Relaxed structures: ZnS

One point defect at a time was put into ZnS: S vacancy; Zn vacancy; Cu interstitial. The perfect cell has 32 atoms. Its lattice was held, and the atoms relaxed.

A neutral S vacancy in ZnS (F-43m), 32-atom cell, relaxed in PBE (VASP):
31
Lattice="0 -5.4483 7.7051 7.7051 5.4483 0 -7.7051 5.4483 0" pbc="T T T"
Zn -0.06 5.447 0.04
Zn 3.857 5.435 0.01
Zn -3.862 5.521 0.003
S 1.902 6.803 0.028
S -0.022 9.571 1.81
Zn -1.902 2.707 1.92
Zn 1.873 2.735 1.869
S -3.86 4.078 1.903
S 3.845 4.078 1.939
Zn -1.902 8.155 1.923
Zn -5.832 2.735 1.974
S -0.022 4.123 2.033
Zn -0.06 -0.001 3.803
Zn -3.862 0.073 3.839
S 1.902 1.355 3.815
Zn -3.848 5.435 3.833
S -1.909 1.453 3.915
S 1.834 6.749 3.888
S -1.923 6.793 3.869
Zn -0.11 5.239 4.257
Zn -1.908 -2.718 5.774
S -3.844 -1.322 5.774
S 0.01 -1.344 5.774
Zn 2.228 2.51 5.774
Zn -5.755 2.707 5.774
Zn -1.642 3.077 5.774
S -3.83 4.099 5.774
Zn -0.11 5.239 7.291
S -1.909 1.453 7.633
S -5.871 1.301 7.66
S 5.782 1.345 7.679

A neutral S vacancy in ZnS (F-43m), 32-atom cell, relaxed in LDA (CP2K):
{"group": "R3m", "cell": {"a": 15.016, "c": 9.196}, "sites": [["S", "9b", 0.0847, 0.1693, 0.6691], ["S", "9b", 0.1646, 0.0823, 0.3296], ["S", "9b", 0.1675, 0.335, 0.3334], ["S", "18c", 0.0922, 0.4239, 0.6714], ["Zn", "3a", 0, 0, 0.7232], ["Zn", "9b", 0.0837, 0.1673, 0.4163], ["Zn", "9b", 0.1295, 0.0647, 0.0773], ["Zn", "9b", 0.167, 0.3339, 0.0797], ["Zn", "18c", 0.0021, 0.2545, 0.7551]]}

A neutral Zn vacancy in ZnS (F-43m), 32-atom cell, spin-polarized, relaxed in PBE (VASP):
{"group": "I-43m", "cell": {"a": 10.897}, "sites": [["S", "8c", 0.1233, 0.1233, 0.8767], ["S", "24g", 0.1251, 0.1251, 0.3745], ["Zn", "6b", 0, 0, 0.5], ["Zn", "24g", 0.0029, 0.2471, 0.7529]]}

A neutral Cu interstitial in ZnS (F-43m), 32-atom cell, relaxed in PBE (VASP):
{"group": "I-43m", "cell": {"a": 10.897}, "sites": [["Cu", "2a", 0, 0, 0], ["S", "8c", 0.1277, 0.1277, 0.1277], ["S", "24g", 0.1237, 0.375, 0.375], ["Zn", "8c", 0.2452, 0.2452, 0.7548], ["Zn", "12d", 0, 0.25, 0.5], ["Zn", "12e", 0, 0, 0.2556]]}

A neutral Cu interstitial in ZnS (F-43m), 32-atom cell, relaxed in LDA (CP2K):
{"group": "I-43m", "cell": {"a": 10.618}, "sites": [["Cu", "2a", 0, 0, 0], ["S", "8c", 0.1303, 0.1303, 0.1303], ["S", "24g", 0.1239, 0.1239, 0.6242], ["Zn", "8c", 0.2438, 0.2438, 0.7562], ["Zn", "12d", 0, 0.25, 0.5], ["Zn", "12e", 0, 0, 0.2517]]}
